Relaxed structures from a DFT study of S on O's site in HfZrO4 (Cmmm)

They can include metastable forms and reference structures, such as a clean host or a free molecule. Learned potentials proposed many of the starting structures, and made any amorphous part.

A periodic cell (Hf12O47SZr12, charge +3, atomic moments summing to 0.8 μB), relaxed in r2SCAN:
72
Lattice="6.855 -6.8707 0 -6.855 -6.8707 0 0 0 -9.7154" pbc="T T T"
O -1.349 -10.343 -9.68
O 4.74 -6.896 -9.714
O 2.048 -6.809 -9.714
Hf -3.264 -3.391 -9.706
O 1.331 -3.381 -9.703
Hf 3.388 -3.411 -9.709
O 1.311 -10.772 -9.488
S 1.091 -12.171 -8.641
O -3.315 -8.967 -8.078
O 3.342 -8.957 -8.123
O -0.002 -8.083 -8.092
Zr -3.396 -6.834 -8.074
Zr 3.37 -6.831 -8.089
O -0.023 -5.491 -8.09
O -3.186 -4.705 -8.084
O 3.399 -4.729 -8.085
Zr -0.004 -3.429 -8.068
O -0.014 -1.24 -8.097
Zr -0.292 -9.987 -7.972
O 1.281 -10.269 -6.563
Hf 3.405 -10.258 -6.478
O -4.806 -6.925 -6.48
O -2.083 -6.86 -6.471
O 2.065 -6.835 -6.466
O 4.795 -6.85 -6.507
O 1.296 -3.389 -6.457
O -1.358 -3.325 -6.46
O -1.394 -10.338 -6.385
Hf 0.001 -6.78 -6.427
Hf 3.349 -3.42 -6.446
Hf -0.023 -0.224 -6.32
O 0.018 -12.451 -4.934
Zr 0.095 -10.337 -4.856
O 0.011 -8.224 -4.894
Zr -3.446 -6.861 -4.862
Zr 3.437 -6.854 -4.853
O 3.394 -4.752 -4.859
O -3.478 -4.734 -4.877
O -3.455 -8.971 -4.842
O 3.383 -8.976 -4.833
O -0.031 -5.572 -4.8
Zr -0.078 -3.507 -4.824
O -0.027 -1.372 -4.773
Hf 0.003 -13.657 -3.251
O -1.343 -10.355 -3.26
O -2.073 -6.906 -3.256
O 2.061 -6.878 -3.252
O 1.337 -3.47 -3.268
Hf 3.396 -3.432 -3.25
O 1.306 -10.372 -3.176
Hf 3.407 -10.313 -3.219
Hf 0.002 -6.989 -3.235
O -4.776 -6.813 -3.235
O 4.759 -6.836 -3.231
O -1.378 -3.479 -3.205
O -0.003 -1.399 -1.801
Zr -0.145 -10.367 -1.669
Zr -3.379 -6.867 -1.662
O -0.025 -5.583 -1.66
Zr 0.061 -3.517 -1.666
O -0.06 -12.481 -1.586
O -3.404 -8.981 -1.624
O 3.334 -8.984 -1.589
Zr 3.367 -6.845 -1.639
O -3.431 -4.754 -1.559
O 3.409 -4.74 -1.604
O 0.023 -8.261 -1.544
Hf -0.147 -0.306 -0.183
O -4.814 -7.059 -0.057
O -2.09 -6.85 0.001
Hf -0.017 -6.791 -0.023
O -1.287 -3.278 -0.034

A periodic cell (Hf12O47SZr12, charge +6), relaxed in r2SCAN:
72
Lattice="6.855 -6.8707 0 -6.855 -6.8707 0 0 0 -9.7154" pbc="T T T"
O -1.332 -10.459 -9.654
O 2.045 -6.857 -9.711
O -2.119 -6.796 -9.687
O 1.405 -10.759 -9.537
O -4.956 -6.403 -9.528
S 1.641 -12.02 -8.669
O -3.777 -4.862 -8.185
O -3.295 -9.071 -8.081
O 3.342 -9.016 -8.128
O -0.188 -8.081 -8.068
Zr 3.379 -6.854 -8.081
O -0.011 -5.509 -8.089
O 3.369 -4.782 -8.08
Zr 0.037 -3.446 -8.08
O 0.056 -1.229 -8.129
Zr -0.316 -9.999 -7.961
Zr -3.121 -7.126 -7.952
O 1.255 -10.307 -6.608
O -4.739 -6.897 -6.59
O 2.105 -6.878 -6.458
O 4.836 -6.857 -6.525
O -1.428 -3.436 -6.534
O -1.414 -10.388 -6.391
Hf 3.373 -10.147 -6.396
O -2.039 -6.807 -6.364
Hf 0.078 -6.766 -6.399
Hf 3.322 -3.521 -6.406
O 1.28 -3.4 -6.449
Hf 0.027 -0.23 -6.341
O 0.073 -12.478 -4.929
O -3.485 -8.951 -4.886
O 0.03 -8.242 -4.904
O -3.529 -4.716 -4.907
Zr 0.073 -10.354 -4.85
O 3.368 -8.961 -4.828
Zr -3.543 -6.833 -4.846
Zr 3.501 -6.816 -4.846
O 0.002 -5.582 -4.778
O 3.384 -4.741 -4.798
Zr -0.123 -3.52 -4.843
O 0.003 -1.374 -4.787
O -1.373 -10.33 -3.272
O -2.087 -6.887 -3.27
O 2.071 -6.883 -3.278
O 1.313 -3.459 -3.283
Hf 0.002 -13.667 -3.245
O 1.286 -10.411 -3.166
Hf -3.493 -10.194 -3.241
Hf 0.025 -7.026 -3.241
O -4.762 -6.791 -3.168
O 4.777 -6.834 -3.218
Hf -3.471 -3.485 -3.24
O -1.393 -3.486 -3.217
O 0.028 -1.421 -1.765
Zr -0.184 -10.385 -1.691
O 3.343 -8.93 -1.686
Zr -3.28 -6.811 -1.698
Zr 3.329 -6.781 -1.672
O -0.038 -5.616 -1.661
O 3.414 -4.716 -1.65
Zr 0.06 -3.563 -1.683
O -0.073 -12.516 -1.522
O -3.45 -8.921 -1.538
O -0.007 -8.288 -1.526
O -3.387 -4.697 -1.542
Hf -0.238 -0.349 -0.204
Hf 3.632 -10.056 -0.136
O 4.7 -6.964 -0.019
Hf 0.011 -6.799 -0.026
Hf 3.384 -3.507 -0.017
O 1.341 -3.433 -0.004
O -1.285 -3.263 -0.017

A periodic cell (Hf12O47SZr12, charge +5, atomic moments summing to 0.7 μB), relaxed in r2SCAN:
72
Lattice="6.855 -6.8707 0 -6.855 -6.8707 0 0 0 -9.7154" pbc="T T T"
O -1.349 -10.409 -9.681
O 2.051 -6.837 -9.702
O 1.33 -3.424 -9.714
O 1.355 -10.787 -9.501
O -4.908 -6.491 -9.53
S 1.427 -12.134 -8.671
O -3.472 -4.804 -8.16
O -3.306 -9.013 -8.092
O 3.359 -8.987 -8.126
O -0.135 -8.066 -8.073
Zr 3.383 -6.85 -8.075
O -0.025 -5.503 -8.086
O 3.382 -4.757 -8.078
Zr 0.02 -3.434 -8.079
O 0.018 -1.235 -8.127
Zr -0.341 -9.97 -7.976
Zr -3.122 -7.009 -7.97
O 1.238 -10.348 -6.64
O -4.751 -6.895 -6.578
Hf 3.376 -10.24 -6.462
O 2.102 -6.852 -6.458
O 4.837 -6.846 -6.518
O -1.406 -3.418 -6.508
O -1.42 -10.356 -6.389
O -2.032 -6.822 -6.353
Hf 0.076 -6.764 -6.4
Hf 3.323 -3.48 -6.418
O 1.278 -3.392 -6.449
Hf 0.021 -0.232 -6.333
O 0.06 -12.477 -4.924
Zr 0.08 -10.352 -4.872
O -3.487 -8.956 -4.869
O 3.361 -8.979 -4.869
O 0.042 -8.239 -4.909
Zr 3.492 -6.844 -4.85
O -3.527 -4.731 -4.881
Zr -3.536 -6.845 -4.847
O 0.002 -5.576 -4.774
O 3.383 -4.75 -4.823
Zr -0.114 -3.517 -4.832
O -0.004 -1.376 -4.784
O -1.363 -10.333 -3.278
O -2.084 -6.9 -3.265
O 2.072 -6.9 -3.276
O 1.315 -3.451 -3.276
Hf 0 -13.675 -3.24
O 1.286 -10.376 -3.182
Hf 3.386 -10.312 -3.239
Hf -3.49 -10.239 -3.248
Hf 0.023 -7.017 -3.243
O 4.773 -6.859 -3.214
O -4.773 -6.824 -3.18
O -1.395 -3.459 -3.211
Zr -0.17 -10.371 -1.695
Zr -3.299 -6.824 -1.7
Zr 3.329 -6.822 -1.661
O -0.022 -5.6 -1.671
Zr 0.052 -3.534 -1.678
O 0.015 -1.394 -1.73
O -0.057 -12.489 -1.557
O 3.327 -8.964 -1.617
O -3.461 -8.937 -1.565
O -3.413 -4.731 -1.581
O 3.405 -4.731 -1.638
O 0.016 -8.271 -1.532
Hf -0.23 -0.283 -0.176
Hf -3.252 -3.319 -0.058
O 4.707 -6.897 -0.011
O -2.088 -6.847 -0.011
Hf 0.017 -6.783 -0.031
Hf 3.377 -3.475 -0.012
O -1.297 -3.33 -0.018

A periodic cell (Hf12O47SZr12, charge +6), relaxed in r2SCAN:
72
Lattice="6.855 -6.8707 0 -6.855 -6.8707 0 0 0 -9.7154" pbc="T T T"
O -4.792 -6.751 -9.661
O 4.86 -6.814 -9.653
O 1.271 -3.433 -9.702
O -1.385 -10.261 -9.6
Zr 0.128 -10.036 -8.197
Zr 3.324 -6.855 -8.225
Zr -3.222 -6.698 -8.16
O -0.055 -5.544 -8.178
O -3.279 -4.656 -8.166
O 3.376 -4.726 -8.192
Zr -0.281 -3.53 -8.225
O 3.331 -8.922 -8.098
O 0.079 -8.115 -8.093
O 0.109 -1.358 -8.127
O -3.726 -8.885 -7.894
O -1.318 -10.903 -6.572
Hf 1.326 -1.368 -6.57
S -0.781 -12.446 -6.458
O 1.279 -10.404 -6.519
Hf 3.382 -10.275 -6.5
O -1.974 -6.851 -6.507
Hf 0.068 -6.721 -6.494
O 2.144 -6.717 -6.511
O -4.601 -6.544 -6.523
Hf 3.291 -3.657 -6.498
O 1.244 -3.456 -6.529
O -1.404 -3.373 -6.495
O 4.858 -6.47 -6.443
O -3.692 -8.899 -5.113
O -0.249 -12.364 -5.018
O 3.3 -8.925 -4.912
O 0.07 -8.151 -4.945
Zr -3.254 -6.711 -4.86
O 0.167 -1.396 -4.945
Zr 0.169 -10.118 -4.754
Zr 3.28 -6.853 -4.764
O -0.018 -5.56 -4.824
O -3.332 -4.66 -4.843
O 3.396 -4.718 -4.807
Zr -0.212 -3.527 -4.804
O -1.369 -10.195 -3.36
O -4.777 -6.757 -3.358
Hf -3.506 -10.17 -3.281
O 4.798 -6.894 -3.334
O 1.302 -3.453 -3.316
Hf 0.033 -0.092 -3.341
O 1.302 -10.347 -3.185
Hf 3.413 -10.207 -3.215
O -2.07 -6.922 -3.213
Hf -0.01 -6.934 -3.206
O 2.087 -6.819 -3.175
O -1.386 -3.346 -3.195
O -0.062 -12.502 -1.679
Zr -3.517 -6.779 -1.654
O -0.018 -5.576 -1.668
Zr 0.075 -3.52 -1.668
O 0.085 -1.35 -1.738
Zr -0.21 -10.407 -1.624
O -3.542 -8.902 -1.636
O 3.398 -8.875 -1.634
O 0.01 -8.259 -1.623
Zr 3.567 -6.756 -1.642
O -3.448 -4.684 -1.647
O 3.475 -4.627 -1.647
Hf 0.053 -0.204 -0.163
Hf 3.382 -10.216 -0.077
O -2.061 -6.909 -0.099
Hf 0.011 -6.875 -0.106
O 2.11 -6.811 -0.081
O -1.398 -3.319 -0.145
O 1.279 -10.394 -0.037
Hf 3.324 -3.331 -0.019

A periodic cell (Hf12O47SZr12, charge +2), relaxed in r2SCAN:
72
Lattice="6.855 -6.8707 0 -6.855 -6.8707 0 0 0 -9.7154" pbc="T T T"
O -2.088 -6.816 -9.71
O 2.063 -6.827 -9.709
Hf 3.336 -3.433 -9.702
O -1.303 -3.339 -9.695
O -1.246 -10.683 -9.442
S -0.799 -12.059 -8.518
O -3.388 -8.968 -8.123
O 3.226 -8.996 -8.054
O -0.032 -8.057 -8.101
Zr 3.464 -6.854 -8.115
Zr -3.429 -6.844 -8.102
O -0.001 -5.472 -8.09
O -3.415 -4.732 -8.1
O 3.326 -4.743 -8.078
Zr 0.067 -3.414 -8.067
O 0.021 -1.235 -8.084
Zr 0.428 -9.96 -7.973
Hf -3.337 -10.261 -6.478
O -1.257 -10.143 -6.524
O 4.774 -6.973 -6.464
O -4.819 -6.838 -6.495
O -2.094 -6.841 -6.48
O 2.067 -6.85 -6.495
O -1.279 -3.378 -6.471
O 1.392 -3.368 -6.459
Hf -0.013 -6.776 -6.441
Hf -3.326 -3.441 -6.443
O 1.428 -10.345 -6.311
Hf -0.013 -0.175 -6.323
O -0.058 -12.428 -4.922
Zr -0.091 -10.307 -4.851
O -0.002 -8.191 -4.882
Zr -3.446 -6.871 -4.855
Zr 3.388 -6.878 -4.868
O -3.379 -4.772 -4.863
O 3.504 -4.744 -4.876
O -3.405 -8.984 -4.83
O 3.452 -8.991 -4.837
O 0.003 -5.553 -4.806
Zr 0.078 -3.491 -4.834
O 0.027 -1.351 -4.792
O 2.049 -6.905 -3.252
O -1.328 -3.462 -3.267
Hf -0.032 -13.644 -3.242
O 1.343 -10.364 -3.235
O -1.317 -10.328 -3.177
Hf -0.022 -6.964 -3.228
O -2.091 -6.888 -3.242
O -4.785 -6.826 -3.235
O 4.755 -6.839 -3.248
Hf -3.403 -3.461 -3.247
O 1.38 -3.47 -3.213
Hf 3.452 -3.462 -3.219
O 0.001 -1.385 -1.804
O 3.378 -9.01 -1.664
O -0.006 -5.56 -1.659
Zr -0.039 -3.495 -1.66
O -0.016 -12.456 -1.592
Zr 0.114 -10.347 -1.649
O -3.331 -9.001 -1.579
Zr -3.422 -6.864 -1.625
Zr 3.395 -6.898 -1.634
O -3.387 -4.756 -1.589
O 3.453 -4.766 -1.577
O -0.047 -8.235 -1.546
Hf 0.016 -0.274 -0.162
O 4.726 -7.176 -0.077
O 1.399 -10.277 -0.021
O -4.808 -6.907 -0.009
Hf -0.008 -6.778 -0.018
Hf -3.359 -3.395 -0.008
O 1.337 -3.362 -0.031

A periodic cell (Hf12O47SZr12, charge +2), relaxed in r2SCAN:
72
Lattice="6.855 -6.8707 0 -6.855 -6.8707 0 0 0 -9.7154" pbc="T T T"
Hf 3.35 -3.44 -9.713
O -1.293 -3.321 -9.708
O -1.198 -10.643 -9.398
S -0.688 -12.003 -8.503
O -3.411 -8.966 -8.144
O 3.1 -9.021 -8.08
O -0.028 -8.044 -8.122
Zr 3.393 -6.861 -8.127
Zr -3.467 -6.844 -8.124
O -0.018 -5.462 -8.106
O 3.353 -4.754 -8.095
O -3.413 -4.729 -8.12
Zr 0.09 -3.406 -8.087
O 0.032 -1.225 -8.113
Zr 0.554 -9.907 -8.025
Hf -3.313 -10.257 -6.498
O -1.252 -10.107 -6.543
O 4.736 -7.004 -6.503
O -4.844 -6.818 -6.514
O -2.122 -6.845 -6.503
Hf -0.051 -6.772 -6.456
O 2.036 -6.837 -6.499
O -1.275 -3.353 -6.504
O 1.401 -3.374 -6.478
Hf -3.32 -3.446 -6.448
Hf -0.052 -0.157 -6.356
O 1.443 -10.362 -6.316
O -0.087 -12.423 -4.941
Zr -0.091 -10.297 -4.901
O -3.415 -8.98 -4.852
O 3.445 -8.986 -4.856
O -0.002 -8.176 -4.897
Zr -3.468 -6.871 -4.875
Zr 3.374 -6.872 -4.883
O -3.366 -4.769 -4.878
O 3.509 -4.742 -4.897
Zr 0.083 -3.48 -4.857
O -0.02 -5.54 -4.829
O 0.016 -1.343 -4.83
Hf -0.044 -13.649 -3.274
O -2.107 -6.892 -3.267
O 2.039 -6.89 -3.258
O -4.799 -6.819 -3.25
O 4.742 -6.844 -3.272
Hf -3.404 -3.449 -3.266
O -1.325 -3.45 -3.29
O 1.343 -10.352 -3.245
Hf -3.396 -10.327 -3.242
O -1.318 -10.31 -3.22
Hf -0.036 -6.952 -3.249
O 1.385 -3.467 -3.232
O -0.011 -1.373 -1.811
Zr 0.097 -10.339 -1.688
O 3.417 -9.003 -1.68
O -0.034 -5.55 -1.678
Zr -0.036 -3.483 -1.686
O -0.053 -12.447 -1.632
O -3.322 -9.005 -1.591
O -0.069 -8.224 -1.566
Zr -3.428 -6.869 -1.646
Zr 3.4 -6.896 -1.649
O -3.366 -4.757 -1.617
O 3.491 -4.763 -1.595
Hf -0.011 -0.246 -0.182
O 1.427 -10.275 -0.101
O 4.708 -7.148 -0.053
O 1.353 -3.386 -0.058
O -4.825 -6.894 -0.042
O -2.109 -6.812 -0.007
Hf -0.038 -6.763 -0.035
O 2.04 -6.816 -0.031
Hf -3.341 -3.414 -0.043

A periodic cell (Hf12O47SZr12), relaxed in r2SCAN:
72
Lattice="6.855 -6.8707 0 -6.855 -6.8707 0 0 0 -9.7154" pbc="T T T"
O -2.085 -6.829 -9.704
O 2.089 -6.833 -9.697
S -0.053 -12.337 -8.097
Zr 0.019 -9.964 -8.102
O -3.428 -8.97 -8.099
O 3.43 -8.972 -8.098
O -0.012 -7.989 -8.098
Zr -3.478 -6.855 -8.098
Zr 3.491 -6.854 -8.098
O 0.006 -5.5 -8.099
O -3.466 -4.747 -8.099
O 3.471 -4.747 -8.098
Zr 0.01 -3.47 -8.099
O 0.009 -1.393 -8.099
Hf -3.408 -10.28 -6.476
Hf 3.422 -10.282 -6.476
O -1.343 -10.15 -6.475
O 1.354 -10.164 -6.475
O -2.085 -6.829 -6.494
O 2.089 -6.833 -6.501
O -1.338 -3.415 -6.466
O 1.349 -3.416 -6.462
O -4.771 -7.01 -6.44
O 4.771 -7.029 -6.431
Hf 0.001 -6.781 -6.441
Hf 0.002 -0.266 -6.382
O 0.002 -12.457 -4.92
Zr 0.001 -10.342 -4.885
O 0.004 -8.188 -4.886
Zr -3.417 -6.885 -4.856
Zr 3.414 -6.886 -4.856
O -3.456 -4.769 -4.89
O 3.464 -4.768 -4.892
O -3.424 -8.996 -4.828
O 3.424 -8.997 -4.827
O 0.001 -5.552 -4.813
Zr 0.003 -3.475 -4.835
O 0.001 -1.387 -4.701
Hf -0.001 -13.649 -3.239
O -1.328 -10.329 -3.241
O 1.332 -10.331 -3.241
Hf 0 -6.956 -3.241
O -2.073 -6.891 -3.241
O 2.072 -6.89 -3.241
O -4.769 -6.82 -3.241
O 4.767 -6.823 -3.241
Hf -3.44 -3.471 -3.24
O -1.36 -3.506 -3.241
O 1.365 -3.509 -3.241
Hf 3.442 -3.471 -3.24
O 0.004 -1.387 -1.78
O -3.422 -8.996 -1.655
O 3.424 -8.997 -1.656
O 0.001 -5.552 -1.669
O -0.002 -12.455 -1.563
Zr -0.001 -10.34 -1.601
O 0.004 -8.188 -1.597
Zr -3.415 -6.885 -1.624
Zr 3.415 -6.886 -1.623
O -3.456 -4.769 -1.593
O 3.464 -4.768 -1.591
Zr 0.002 -3.475 -1.647
Hf 0.002 -0.264 -0.103
Hf -3.409 -10.281 -0.005
Hf 3.422 -10.282 -0.006
O -1.343 -10.153 -0.007
O 1.354 -10.162 -0.009
O -4.771 -7.008 -0.042
O 4.771 -7.028 -0.05
Hf 0.002 -6.78 -0.041
O -1.338 -3.416 -0.016
O 1.349 -3.416 -0.019

A periodic cell (Hf12O47SZr12, charge +4), relaxed in r2SCAN:
72
Lattice="6.855 -6.8707 0 -6.855 -6.8707 0 0 0 -9.7154" pbc="T T T"
O 1.245 -10.415 -9.683
O -1.427 -10.255 -9.672
O 4.875 -6.801 -9.69
O -4.782 -6.739 -9.678
Zr 3.398 -6.815 -8.187
Zr -3.228 -6.716 -8.158
O -0.022 -5.58 -8.153
O 3.405 -4.682 -8.152
Zr -0.243 -3.563 -8.206
O 0.113 -1.412 -8.221
Zr -0.058 -10.123 -8.092
O 3.376 -8.901 -8.114
O 0.079 -8.165 -8.115
O -3.315 -4.659 -8.149
O -3.762 -8.837 -7.961
S -0.463 -12.976 -6.54
O 1.281 -10.35 -6.508
O -1.411 -10.171 -6.487
Hf 3.351 -10.24 -6.501
O -1.958 -6.867 -6.515
Hf 0.095 -6.814 -6.492
O 2.164 -6.78 -6.509
O -4.564 -6.552 -6.515
O 4.875 -6.604 -6.505
Hf 3.435 -3.506 -6.497
O -1.412 -3.372 -6.505
O 1.227 -3.369 -6.52
Hf 1.192 -1.291 -6.536
O -0.228 -12.394 -5.061
O -3.743 -8.842 -5.039
O 3.366 -8.902 -4.897
O 0.08 -8.162 -4.901
Zr -3.229 -6.717 -4.865
O -0.011 -5.585 -4.855
O -3.337 -4.658 -4.861
Zr -0.039 -10.171 -4.849
Zr 3.384 -6.814 -4.808
O 3.405 -4.684 -4.847
Zr -0.216 -3.557 -4.814
O 0.151 -1.443 -4.822
O 1.259 -10.374 -3.264
O -1.424 -10.216 -3.284
Hf -6.8 -6.898 -3.342
O 4.822 -6.849 -3.296
O -4.749 -6.725 -3.348
O 1.272 -3.515 -3.297
Hf 3.311 -3.319 -3.269
Hf 3.342 -10.212 -3.237
O -2.041 -6.902 -3.205
Hf 0.039 -6.933 -3.22
O 2.124 -6.803 -3.227
O -1.426 -3.405 -3.203
O 0.082 -1.356 -1.755
O -0.02 -12.488 -1.67
Zr -3.489 -6.775 -1.651
O 0.001 -5.592 -1.652
Zr 0.007 -3.53 -1.671
Zr -0.121 -10.383 -1.62
O -3.578 -8.895 -1.64
O 3.354 -8.885 -1.635
O 0.071 -8.252 -1.632
Zr 3.531 -6.761 -1.645
O -3.481 -4.682 -1.643
O 3.407 -4.647 -1.641
Hf 0.063 -0.209 -0.19
Hf 3.328 -10.22 -0.051
O -2.04 -6.9 -0.095
Hf 0.044 -6.902 -0.082
O -1.424 -3.366 -0.117
O 2.131 -6.797 -0.05
O 1.254 -3.478 -0.011
Hf 3.302 -3.331 -0.024

A periodic cell (Hf12O47SZr12, charge +5, atomic moments summing to 0.7 μB), relaxed in r2SCAN:
72
Lattice="6.855 -6.8707 0 -6.855 -6.8707 0 0 0 -9.7154" pbc="T T T"
O 1.25 -10.405 -9.704
O -1.417 -10.245 -9.666
O 4.872 -6.81 -9.662
O -4.785 -6.745 -9.671
Zr 3.337 -6.833 -8.216
Zr -3.224 -6.696 -8.158
O -0.04 -5.558 -8.174
O -3.304 -4.655 -8.16
O 3.427 -4.708 -8.165
Zr -0.258 -3.544 -8.211
Zr -0.022 -10.05 -8.123
O 3.362 -8.905 -8.106
O 0.097 -8.116 -8.104
O 0.126 -1.377 -8.147
O -3.757 -8.85 -7.929
Hf 1.335 -1.394 -6.553
S -0.542 -12.927 -6.454
O 1.28 -10.392 -6.525
O -1.376 -10.266 -6.514
Hf 3.352 -10.253 -6.503
O -1.966 -6.853 -6.51
Hf 0.081 -6.746 -6.494
O 2.158 -6.741 -6.509
O 4.891 -6.607 -6.464
O -4.588 -6.548 -6.517
Hf 3.462 -3.568 -6.498
O -1.413 -3.38 -6.503
O 1.248 -3.442 -6.525
O -3.741 -8.857 -5.083
O -0.242 -12.404 -5.035
Zr -0.005 -10.124 -4.853
O 3.34 -8.906 -4.91
O 0.097 -8.138 -4.926
Zr -3.241 -6.704 -4.861
O -3.336 -4.657 -4.854
O 0.17 -1.407 -4.91
Zr 3.301 -6.834 -4.767
O -0.018 -5.568 -4.831
O 3.426 -4.707 -4.833
Zr -0.218 -3.54 -4.816
O 1.261 -10.369 -3.266
Hf -3.534 -10.188 -3.269
O -1.413 -10.2 -3.312
O 4.814 -6.877 -3.321
O -4.765 -6.744 -3.349
O 1.275 -3.476 -3.304
Hf 0.051 -0.082 -3.316
Hf 3.35 -10.209 -3.233
O -2.056 -6.915 -3.209
Hf 0.011 -6.939 -3.213
O 2.101 -6.808 -3.185
O -1.417 -3.369 -3.205
O -0.039 -12.51 -1.67
Zr -3.5 -6.778 -1.653
O -0.016 -5.587 -1.662
Zr 0.017 -3.537 -1.668
O 0.081 -1.362 -1.735
Zr -0.131 -10.393 -1.633
O -3.567 -8.901 -1.639
O 3.363 -8.879 -1.637
O 0.046 -8.255 -1.629
Zr 3.566 -6.766 -1.647
O -3.475 -4.683 -1.648
O 3.421 -4.644 -1.647
Hf 0.065 -0.216 -0.165
Hf 3.334 -10.218 -0.063
O -2.051 -6.906 -0.096
Hf 0.025 -6.889 -0.097
O 2.122 -6.799 -0.075
O -1.421 -3.336 -0.123
O 1.256 -3.451 -0.004
Hf 3.309 -3.337 -0.028

A periodic cell (Hf24O95SZr24), relaxed in r2SCAN:
144
Lattice="-13.71 0 0 -6.855 -6.8707 9.7154 -6.855 6.8707 9.7154" pbc="T T T"
Zr -3.472 0.007 1.619
Zr -10.513 0.06 1.619
O -15.795 -0.031 3.239
O -8.985 0.041 3.185
Hf -6.913 0.021 3.221
O -4.794 0.009 3.24
O -11.632 -0.264 3.372
Hf -13.755 -0.219 3.356
O -6.884 -1.314 4.839
O -13.698 1.287 4.839
O -6.874 1.327 4.846
O -10.328 2.129 4.825
O -3.413 2.114 4.834
Zr -13.677 3.411 4.839
Zr -6.868 -3.416 4.856
O -17.134 -2.106 4.87
O -10.211 -2.116 4.902
Zr -10.238 0.004 4.855
Zr -3.444 0.005 4.86
O -13.738 -1.375 5.005
O -15.058 -3.469 6.498
O -12.351 -3.451 6.497
O -8.184 -3.451 6.495
Hf -17.134 -3.44 6.484
Hf -10.265 -3.443 6.482
O -5.509 -3.427 6.475
O -15.789 0.047 6.474
O -11.62 0.026 6.486
O -8.925 0.011 6.499
Hf -6.853 -0.02 6.456
O -4.774 0.009 6.476
Hf -13.695 0.05 6.523
Hf -17.119 3.428 6.471
O -15.039 3.419 6.458
O -12.364 3.444 6.478
Hf -10.279 3.431 6.47
O -8.203 3.403 6.456
O -5.496 3.421 6.457
O -6.882 5.497 7.948
O -6.843 -5.582 8.115
O -13.728 -5.544 8.107
O -10.269 -4.757 8.12
O -17.183 -4.742 8.128
Zr -6.823 -3.458 8.112
Zr -13.706 -3.425 8.105
O -17.106 -2.088 8.073
O -10.285 -2.108 8.1
O -13.706 -1.308 8.11
O -6.867 -1.305 8.093
Zr -17.12 0.025 8.094
Zr -10.285 0.003 8.096
O -13.707 1.345 8.127
O -6.843 1.332 8.058
O -17.141 2.131 8.104
O -10.279 2.121 8.099
Zr -6.849 3.405 8.063
Zr -13.722 3.454 8.096
O -17.066 4.755 8.052
O -10.278 4.764 8.084
O -13.738 5.557 8.114
O -18.486 6.608 9.581
Hf -6.899 6.654 9.597
O -11.648 -6.861 9.714
Hf -13.767 -6.849 9.732
Hf -17.149 -3.376 9.717
O -15.058 -3.406 9.71
O -12.365 -3.427 9.728
Hf -10.294 -3.425 9.716
O -8.201 -3.382 9.719
O -19.215 -3.224 9.699
O -18.48 0.04 9.707
O -15.787 0.026 9.72
Hf -13.706 0.007 9.73
O -11.622 0.01 9.724
O -8.923 0.029 9.715
Hf -6.845 0.068 9.669
Hf -10.282 3.449 9.709
O -19.225 3.476 9.696
Hf -17.136 3.495 9.714
O -15.054 3.45 9.721
O -12.361 3.452 9.709
O -8.192 3.456 9.694
O -8.939 6.839 9.715
O -15.839 -6.829 9.769
S -19.981 -5.479 11.336
O -13.71 -5.528 11.335
O -10.266 -4.754 11.335
O -17.121 -4.713 11.334
Zr -13.735 -3.424 11.335
Zr -20.641 -3.137 11.333
O -17.113 -2.061 11.334
O -10.257 -2.098 11.334
O -13.707 -1.313 11.334
O -20.541 -1.162 11.334
Zr -10.269 0.021 11.334
Zr -17.138 0.055 11.335
O -13.702 1.339 11.334
O -20.563 1.365 11.335
O -10.269 2.131 11.334
O -17.146 2.159 11.334
Zr -20.566 3.417 11.334
Zr -13.704 3.453 11.334
O -17.146 4.792 11.334
O -10.285 4.766 11.334
O -20.632 5.509 11.334
O -13.714 5.561 11.334
O -21.911 -3.382 12.949
O -12.364 -3.426 12.941
O -15.787 0.026 12.948
Hf -13.705 0.007 12.938
O -11.622 0.01 12.944
O -15.054 3.451 12.947
Hf -17.149 -3.374 12.951
O -15.058 -3.405 12.958
Hf -10.293 -3.424 12.953
O -19.213 -3.224 12.971
O -22.633 0.028 12.954
O -18.48 0.039 12.962
Hf -20.554 0.066 13
Hf -10.283 3.449 12.959
O -21.902 3.456 12.975
O -19.225 3.478 12.973
Hf -17.136 3.497 12.955
O -12.361 3.453 12.96
O -13.706 1.346 14.541
Zr -13.706 -3.424 14.563
O -17.104 -2.087 14.596
O -10.285 -2.107 14.568
O -20.577 -1.306 14.576
O -13.706 -1.307 14.56
Zr -17.119 0.025 14.575
Zr -10.284 0.004 14.572
O -20.552 1.332 14.61
O -17.142 2.131 14.564
O -10.279 2.121 14.57
Zr -20.559 3.403 14.606
Hf -13.694 0.052 16.146
O -22.634 0.012 16.17
Hf -20.561 -0.021 16.212
O -18.483 0.009 16.193
O -15.789 0.048 16.196
O -11.62 0.026 16.183
Zr -23.946 0.003 17.814
Zr -17.153 0.005 17.809
